Relaxed structures: TiPd2

In TiPd2, one Ti atom in 9 was replaced by Zr or Hf. All runs used one cell of 27 atoms, in which the atoms and the lattice relaxed.

TiPd2 (I4/mmm), relaxed in N12 (VASP):
{"group": "I4/mmm", "cell": {"a": 3.239, "c": 8.613}, "sites": [["Pd", "4e", 0, 0, 0.3424], ["Ti", "2a", 0, 0, 0]]}

Zr substituting for Ti in TiPd2 (I4/mmm), 1 in 9, relaxed in r2SCAN (VASP):
{"group": "I4/mmm", "cell": {"a": 9.828, "c": 8.667}, "sites": [["Pd", "4e", 0, 0, 0.3422], ["Pd", "16m", 0.17, 0.17, 0.1581], ["Pd", "16n", 0, 0.3328, 0.3422], ["Ti", "8h", 0.1658, 0.1658, 0.5], ["Ti", "8i", 0, 0.3358, 0], ["Zr", "2a", 0, 0, 0]]}

Zr substituting for Ti in TiPd2 (I4/mmm), 1 in 9, relaxed in PBEsol (Quantum ESPRESSO):
{"group": "I4/mmm", "cell": {"a": 9.756, "c": 8.579}, "sites": [["Pd", "4e", 0, 0, 0.3418], ["Pd", "16m", 0.1699, 0.1699, 0.1584], ["Pd", "16n", 0, 0.3329, 0.3418], ["Ti", "8h", 0.1658, 0.1658, 0.5], ["Ti", "8i", 0, 0.3357, 0], ["Zr", "2a", 0, 0, 0]]}

Zr substituting for Ti in TiPd2 (I4/mmm), 1 in 9, relaxed in N12 (VASP):
{"group": "I4/mmm", "cell": {"a": 9.79, "c": 8.608}, "sites": [["Pd", "4e", 0, 0, 0.3416], ["Pd", "16m", 0.17, 0.17, 0.1583], ["Pd", "16n", 0, 0.3328, 0.3419], ["Ti", "8h", 0.1657, 0.1657, 0.5], ["Ti", "8i", 0, 0.3357, 0], ["Zr", "2a", 0, 0, 0]]}

Hf substituting for Ti in TiPd2 (I4/mmm), 1 in 9, relaxed in r2SCAN (VASP):
{"group": "I4/mmm", "cell": {"a": 9.81, "c": 8.674}, "sites": [["Hf", "2a", 0, 0, 0], ["Pd", "4e", 0, 0, 0.3422], ["Pd", "16m", 0.1692, 0.1692, 0.1579], ["Pd", "16n", 0, 0.3329, 0.3424], ["Ti", "8h", 0.166, 0.166, 0.5], ["Ti", "8i", 0, 0.3351, 0]]}

Hf substituting for Ti in TiPd2 (I4/mmm), 1 in 9, relaxed in PBEsol (Quantum ESPRESSO):
{"group": "I4/mmm", "cell": {"a": 9.743, "c": 8.585}, "sites": [["Hf", "2a", 0, 0, 0], ["Pd", "4e", 0, 0, 0.3418], ["Pd", "16m", 0.1695, 0.1695, 0.1582], ["Pd", "16n", 0, 0.3329, 0.342], ["Ti", "8h", 0.1659, 0.1659, 0.5], ["Ti", "8i", 0, 0.3351, 0]]}

Hf substituting for Ti in TiPd2 (I4/mmm), 1 in 9, relaxed in N12 (VASP):
{"group": "I4/mmm", "cell": {"a": 9.772, "c": 8.613}, "sites": [["Hf", "2a", 0, 0, 0], ["Pd", "4e", 0, 0, 0.3417], ["Pd", "16m", 0.1692, 0.1692, 0.1582], ["Pd", "16n", 0, 0.3329, 0.3421], ["Ti", "8h", 0.1659, 0.1659, 0.5], ["Ti", "8i", 0, 0.3351, 0]]}
